Relaxed structures: TaWS4

In TaWS4, one W atom in 4 was replaced by Cr, Fe or Sb. All runs used one cell of 24 atoms, in which the atoms and the lattice relaxed.

Cr substituting for W in TaWS4 (P-6m2), 1 in 4, relaxed in PBE+D3(BJ) (VASP) (doubtful):
{"group": "P-6m2", "cell": {"a": 6.432, "c": 11.991}, "sites": [["Cr", "1c", "1/3", "2/3", 0], ["S", "2g", 0, 0, 0.1292], ["S", "2h", "1/3", "2/3", 0.3672], ["S", "6n", 0.0101, 0.505, 0.1255], ["S", "6n", 0.3334, 0.1667, 0.3669], ["Ta", "1b", 0, 0, 0.5], ["Ta", "3k", 0.5001, 0.0002, 0.5], ["W", "3j", 0.3337, 0.1668, 0]]}
